Relaxed structures: InBi

Films of InBi with (100) faces were cut to different thicknesses. Each has the bulk's composition, and bare surfaces. The in-plane lattice was held at the bulk's, and all atoms relaxed.

The (100) surface of InBi (P4/nmm), 7.4 Å film, relaxed in PBE (VASP):
6
Lattice="4.9611 0 0 0 5.0869 0 0 0 17.961" pbc="T T F"
In 2.481 5.068 6.507
Bi 0 2.921 6.7
In 0 0.064 8.981
Bi 2.481 2.351 8.981
Bi 0 2.921 11.261
In 2.481 5.068 11.454
